Relaxed structures: SrZrO3

In SrZrO3, every Zr atom was replaced by Sn or Hf. Each began in the structure of SrZrO3, and the atoms and the lattice relaxed within its symmetry.

SrZrO3 (C2/m), relaxed in r2SCAN:
{"group": "C2/m", "cell": {"a": 11.8, "b": 3.872, "c": 6.754, "beta": 96.3}, "sites": [["O", "4i", 0.0431, 0.5, 0.1871], ["O", "4i", 0.1648, 0.5, 0.6264], ["O", "4i", 0.1734, 0, 0.9927], ["Sr", "4i", 0.1311, 0, 0.3747], ["Zr", "4i", 0.1273, 0.5, 0.9091]]}

SrSnO3 (C2/m), relaxed in r2SCAN:
{"group": "C2/m", "cell": {"a": 11.281, "b": 3.937, "c": 6.753, "beta": 96.75}, "sites": [["O", "4i", 0.0538, 0.5, 0.1805], ["O", "4i", 0.1593, 0.5, 0.6267], ["O", "4i", 0.1758, 0, 0.9769], ["Sn", "4i", 0.1292, 0.5, 0.913], ["Sr", "4i", 0.1288, 0, 0.3754]]}

SrSnO3 (C2/m), relaxed in PBEsol:
{"group": "C2/m", "cell": {"a": 11.417, "b": 3.916, "c": 6.687, "beta": 96.08}, "sites": [["O", "4i", 0.0519, 0.5, 0.1837], ["O", "4i", 0.1611, 0.5, 0.6234], ["O", "4i", 0.1766, 0, 0.9821], ["Sn", "4i", 0.1284, 0.5, 0.9121], ["Sr", "4i", 0.1307, 0, 0.3749]]}

SrHfO3 (C2/m), relaxed in r2SCAN (doubtful: two programs disagree under PBEsol):
{"group": "C2/m", "cell": {"a": 11.608, "b": 3.871, "c": 6.763, "beta": 96.54}, "sites": [["Hf", "4i", 0.1281, 0.5, 0.9104], ["O", "4i", 0.0449, 0.5, 0.1844], ["O", "4i", 0.1632, 0.5, 0.6278], ["O", "4i", 0.1739, 0, 0.9874], ["Sr", "4i", 0.1301, 0, 0.3756]]}

SrHfO3 (C2/m), relaxed in PBEsol (doubtful: two programs disagree under PBEsol):
{"group": "C2/m", "cell": {"a": 11.61, "b": 3.847, "c": 6.706, "beta": 96.33}, "sites": [["Hf", "4i", 0.1279, 0.5, 0.9105], ["O", "4i", 0.0444, 0.5, 0.186], ["O", "4i", 0.1639, 0.5, 0.6262], ["O", "4i", 0.1742, 0, 0.9908], ["Sr", "4i", 0.1309, 0, 0.3751]]}
